C18H4Br4N4S4 (P-1)

C18H4Br4N4S4 was derived from C18H4Cl4N4S4 (P-1) by replacing Cl by Br.

How was it computed?
Structure relaxed by r2SCAN+D3(BJ) in our DFT code. Also run on that structure: the hybrid HSE06+D3(BJ) (our DFT code).

Computing times, on virtual CPUs of a shared AMD EPYC server
Method | k-points | One run
r2SCAN+D3(BJ) (our DFT code) | 4×3×2 | 1.7 min on 1 CPU
r2SCAN+D3(BJ) (VASP) | 4×3×2 | not given
r2SCAN+D4+SOC (our DFT code) | 4×3×2 | 1.8 min on 4 CPUs
SCAN0 (VASP) | 2×2×1 | not given
HSE06+D3(BJ) (our DFT code) | 3×2×2 | 97 s on 2 CPUs
One run is the wall time to compute the 34-atom cell from scratch, at fixed geometry with those k-points, plus any analysis of its bands, orbitals and charges, which differs between methods. Semilocal runs correct the energies, forces and stresses of HSE06+D3(BJ) (our DFT code) for a coarse k-mesh, and a single run's time leaves them out.

The formation energy's elemental references include the Br2 molecule, diamond-cubic C and the S8 molecule. The HSE06+D3(BJ) k-mesh is coarse, which can put its gap about 0.05 eV off.

What does the calculation predict?
Property | r2SCAN+D3(BJ) | HSE06+D3(BJ)
Band gap (eV) | 1.41 | 1.98
Formation energy (eV/atom) | 0.075 | n/a
Volume per atom (Å³) | 14.39 | n/a

In r2SCAN+D3(BJ) the gap is indirect; the valence edge is mainly S p and C p; the conduction edge is mainly C p and N p. SCAN0 typically makes a semiconductor's gap 0.7 eV too wide. The hybrid SCAN0 in the program VASP disagrees on the band gap, giving 2.89 eV.

What is known of its stability?
At 0 K, rVV10 in our DFT code finds no imaginary vibration at the zone centre. In r2SCAN+D3(BJ) it is unstable against its elements.

Where are the atoms?
Triclinic, P-1 (No. 2), with a = 6.302 Å, b = 7.846 Å, c = 10.384 Å, α = 86.5°, β = 77.9°, γ = 77.1°
H 2i (0.404, 0.132, 0.5662), 2i (0.384, 0.550, 0.3956)
C 2i (0.001, 0.032, 0.0588), 2i (0.118, 0.093, 0.2730), 2i (0.120, 0.190, 0.4738), 2i (0.232, 0.200, 0.5753), 2i (0.124, 0.298, 0.6847), 2i (0.100, 0.613, 0.3036), 2i (0.213, 0.620, 0.4028), 2i (0.105, 0.719, 0.5153), 2i (0.890, 0.183, 0.2849)
N 2i (0.230, 0.094, 0.3649), 2i (0.781, 0.275, 0.3875)
S 2i (0.766, 0.164, 0.1528), 2i (0.241, 0.987, 0.1248)
Br 2i (0.284, 0.317, 0.8154), 2i (0.252, 0.487, 0.1502)